Relaxed structures: InGaSe2

A uniaxial stress strained InGaSe2 along [110]. Positive strain is tensile. The atoms and the rest of the lattice relaxed, so that the only stress is the imposed one.

InGaSe2 (I4/mcm), unstable to distortion according to a learned potential, relaxed in BEEF-vdW (VASP):
{"group": "I4/mcm", "cell": {"a": 8.268, "c": 6.494}, "sites": [["Ga", "4b", 0, 0.5, 0.25], ["In", "4a", 0, 0, 0.25], ["Se", "8h", 0.16, 0.34, 0.5]]}

InGaSe2 (I4/mcm), unstable to distortion according to a learned potential, relaxed in HISS (our DFT code):
{"group": "I4/mcm", "cell": {"a": 8.098, "c": 6.335}, "sites": [["Ga", "4b", 0, 0.5, 0.25], ["In", "4a", 0, 0, 0.25], ["Se", "8h", 0.1593, 0.3407, 0.5]]}

InGaSe2 (I4/mcm), unstable to distortion according to a learned potential, relaxed in LDA (CP2K):
{"group": "I4/mcm", "cell": {"a": 7.819, "c": 6.234}, "sites": [["Ga", "4b", 0, 0.5, 0.25], ["In", "4a", 0, 0, 0.25], ["Se", "8h", 0.168, 0.332, 0.5]]}

InGaSe2 (I4/mcm), +0.8% uniaxial strain along [110], relaxed in r2SCAN (our DFT code):
{"group": "Fmmm", "cell": {"a": 6.323, "b": 11.449, "c": 11.576}, "sites": [["Ga", "8g", 0.2499, 0, 0], ["In", "8f", 0.25, 0.25, 0.25], ["Se", "8h", 0, 0.1614, 0], ["Se", "8i", 0, 0, 0.3402]]}

InGaSe2 (I4/mcm), +0.8% uniaxial strain along [110], relaxed in PBEsol (our DFT code):
{"group": "Fmmm", "cell": {"a": 6.273, "b": 11.15, "c": 11.273}, "sites": [["Ga", "8g", 0.2499, 0, 0], ["In", "8f", 0.25, 0.25, 0.25], ["Se", "8h", 0, 0.1672, 0], ["Se", "8i", 0, 0, 0.3345]]}

InGaSe2 (I4/mcm), +0.8% uniaxial strain along [110], relaxed in BEEF-vdW (VASP):
{"group": "Fmmm", "cell": {"a": 6.489, "b": 11.654, "c": 11.786}, "sites": [["Ga", "8g", 0.2499, 0, 0], ["In", "8f", 0.25, 0.25, 0.25], ["Se", "8h", 0, 0.1605, 0], ["Se", "8i", 0, 0, 0.3411]]}

InGaSe2 (I4/mcm), +0.8% uniaxial strain along [110], relaxed in HSE06 (our DFT code):
{"group": "Fmmm", "cell": {"a": 6.366, "b": 11.455, "c": 11.583}, "sites": [["Ga", "8g", 0.2499, 0, 0], ["In", "8f", 0.25, 0.25, 0.25], ["Se", "8h", 0, 0.1608, 0], ["Se", "8i", 0, 0, 0.3408]]}

InGaSe2 (I4/mcm), +0.8% uniaxial strain along [110], relaxed in HISS (our DFT code):
{"group": "Fmmm", "cell": {"a": 6.33, "b": 11.413, "c": 11.544}, "sites": [["Ga", "8g", 0.2499, 0, 0], ["In", "8f", 0.25, 0.25, 0.25], ["Se", "8h", 0, 0.1599, 0], ["Se", "8i", 0, 0, 0.3418]]}

InGaSe2 (I4/mcm), +0.8% uniaxial strain along [110], relaxed in LDA (CP2K):
{"group": "Fmmm", "cell": {"a": 6.227, "b": 11.026, "c": 11.146}, "sites": [["Ga", "8g", 0.25, 0, 0], ["In", "8f", 0.25, 0.25, 0.25], ["Se", "8h", 0, 0.1685, 0], ["Se", "8i", 0, 0, 0.3331]]}

InGaSe2 (I4/mcm), +1.6% uniaxial strain along [110], relaxed in r2SCAN (our DFT code):
{"group": "Fmmm", "cell": {"a": 6.318, "b": 11.414, "c": 11.668}, "sites": [["Ga", "8g", 0.2498, 0, 0], ["In", "8f", 0.25, 0.25, 0.25], ["Se", "8h", 0, 0.162, 0], ["Se", "8i", 0, 0, 0.3413]]}

InGaSe2 (I4/mcm), +1.6% uniaxial strain along [110], relaxed in PBEsol (our DFT code):
{"group": "Fmmm", "cell": {"a": 6.267, "b": 11.118, "c": 11.362}, "sites": [["Ga", "8g", 0.2499, 0, 0], ["In", "8f", 0.25, 0.25, 0.25], ["Se", "8h", 0, 0.1677, 0], ["Se", "8i", 0, 0, 0.3356]]}

InGaSe2 (I4/mcm), +1.6% uniaxial strain along [110], relaxed in BEEF-vdW (VASP):
{"group": "Fmmm", "cell": {"a": 6.485, "b": 11.617, "c": 11.879}, "sites": [["Ga", "8g", 0.2498, 0, 0], ["In", "8f", 0.25, 0.25, 0.25], ["Se", "8h", 0, 0.1611, 0], ["Se", "8i", 0, 0, 0.3422]]}

InGaSe2 (I4/mcm), +1.6% uniaxial strain along [110], relaxed in HSE06 (our DFT code):
{"group": "Fmmm", "cell": {"a": 6.361, "b": 11.419, "c": 11.674}, "sites": [["Ga", "8g", 0.2498, 0, 0], ["In", "8f", 0.25, 0.25, 0.25], ["Se", "8h", 0, 0.1614, 0], ["Se", "8i", 0, 0, 0.3419]]}

InGaSe2 (I4/mcm), +1.6% uniaxial strain along [110], relaxed in HISS (our DFT code):
{"group": "Fmmm", "cell": {"a": 6.326, "b": 11.376, "c": 11.635}, "sites": [["Ga", "8g", 0.2498, 0, 0], ["In", "8f", 0.25, 0.25, 0.25], ["Se", "8h", 0, 0.1605, 0], ["Se", "8i", 0, 0, 0.3429]]}

InGaSe2 (I4/mcm), +1.6% uniaxial strain along [110], relaxed in LDA (CP2K):
{"group": "Fmmm", "cell": {"a": 6.22, "b": 10.997, "c": 11.235}, "sites": [["Ga", "8g", 0.2499, 0, 0], ["In", "8f", 0.25, 0.25, 0.25], ["Se", "8h", 0, 0.169, 0], ["Se", "8i", 0, 0, 0.3342]]}

InGaSe2 (I4/mcm), +2.4% uniaxial strain along [110], relaxed in r2SCAN (our DFT code):
{"group": "Fmmm", "cell": {"a": 6.313, "b": 11.38, "c": 11.76}, "sites": [["Ga", "8g", 0.2497, 0, 0], ["In", "8f", 0.25, 0.25, 0.25], ["Se", "8h", 0, 0.1625, 0], ["Se", "8i", 0, 0, 0.3423]]}

InGaSe2 (I4/mcm), +2.4% uniaxial strain along [110], relaxed in PBEsol (our DFT code):
{"group": "Fmmm", "cell": {"a": 6.262, "b": 11.087, "c": 11.452}, "sites": [["Ga", "8g", 0.2498, 0, 0], ["In", "8f", 0.25, 0.25, 0.25], ["Se", "8h", 0, 0.1683, 0], ["Se", "8i", 0, 0, 0.3367]]}

InGaSe2 (I4/mcm), +2.4% uniaxial strain along [110], relaxed in BEEF-vdW (VASP):
{"group": "Fmmm", "cell": {"a": 6.481, "b": 11.581, "c": 11.973}, "sites": [["Ga", "8g", 0.2496, 0, 0], ["In", "8f", 0.25, 0.25, 0.25], ["Se", "8h", 0, 0.1616, 0], ["Se", "8i", 0, 0, 0.3433]]}

InGaSe2 (I4/mcm), +2.4% uniaxial strain along [110], relaxed in HSE06 (our DFT code):
{"group": "Fmmm", "cell": {"a": 6.357, "b": 11.385, "c": 11.766}, "sites": [["Ga", "8g", 0.2497, 0, 0], ["In", "8f", 0.25, 0.25, 0.25], ["Se", "8h", 0, 0.1619, 0], ["Se", "8i", 0, 0, 0.343]]}

InGaSe2 (I4/mcm), +2.4% uniaxial strain along [110], relaxed in HISS (our DFT code):
{"group": "Fmmm", "cell": {"a": 6.322, "b": 11.34, "c": 11.727}, "sites": [["Ga", "8g", 0.2497, 0, 0], ["In", "8f", 0.25, 0.25, 0.25], ["Se", "8h", 0, 0.161, 0], ["Se", "8i", 0, 0, 0.3439]]}

InGaSe2 (I4/mcm), +2.4% uniaxial strain along [110], relaxed in LDA (CP2K):
{"group": "Fmmm", "cell": {"a": 6.214, "b": 10.968, "c": 11.323}, "sites": [["Ga", "8g", 0.2499, 0, 0], ["In", "8f", 0.25, 0.25, 0.25], ["Se", "8h", 0, 0.1695, 0], ["Se", "8i", 0, 0, 0.3353]]}

InGaSe2 (I4/mcm), +2.4% uniaxial strain along [110], other dimensions held, relaxed in r2SCAN (our DFT code):
{"group": "Fmmm", "cell": {"a": 6.329, "b": 11.484, "c": 11.76}, "sites": [["Ga", "8g", 0.2498, 0, 0], ["In", "8f", 0.25, 0.25, 0.25], ["Se", "8h", 0, 0.161, 0], ["Se", "8i", 0, 0, 0.3425]]}

InGaSe2 (I4/mcm), +2.4% uniaxial strain along [110], other dimensions held, relaxed in PBEsol (our DFT code):
{"group": "Fmmm", "cell": {"a": 6.28, "b": 11.183, "c": 11.452}, "sites": [["Ga", "8g", 0.2498, 0, 0], ["In", "8f", 0.25, 0.25, 0.25], ["Se", "8h", 0, 0.1668, 0], ["Se", "8i", 0, 0, 0.3369]]}

InGaSe2 (I4/mcm), +2.4% uniaxial strain along [110], other dimensions held, relaxed in BEEF-vdW (VASP):
{"group": "Fmmm", "cell": {"a": 6.494, "b": 11.692, "c": 11.973}, "sites": [["Ga", "8g", 0.2498, 0, 0], ["In", "8f", 0.25, 0.25, 0.25], ["Se", "8h", 0, 0.1601, 0], ["Se", "8i", 0, 0, 0.3434]]}

InGaSe2 (I4/mcm), +2.4% uniaxial strain along [110], other dimensions held, relaxed in HSE06 (our DFT code):
{"group": "Fmmm", "cell": {"a": 6.37, "b": 11.491, "c": 11.766}, "sites": [["Ga", "8g", 0.2498, 0, 0], ["In", "8f", 0.25, 0.25, 0.25], ["Se", "8h", 0, 0.1604, 0], ["Se", "8i", 0, 0, 0.3431]]}

InGaSe2 (I4/mcm), +2.4% uniaxial strain along [110], other dimensions held, relaxed in HISS (our DFT code):
{"group": "Fmmm", "cell": {"a": 6.335, "b": 11.452, "c": 11.727}, "sites": [["Ga", "8g", 0.2498, 0, 0], ["In", "8f", 0.25, 0.25, 0.25], ["Se", "8h", 0, 0.1595, 0], ["Se", "8i", 0, 0, 0.344]]}

InGaSe2 (I4/mcm), +2.4% uniaxial strain along [110], other dimensions held, relaxed in LDA (CP2K):
{"group": "Fmmm", "cell": {"a": 6.234, "b": 11.058, "c": 11.323}, "sites": [["Ga", "8g", 0.2499, 0, 0], ["In", "8f", 0.25, 0.25, 0.25], ["Se", "8h", 0, 0.1681, 0], ["Se", "8i", 0, 0, 0.3355]]}
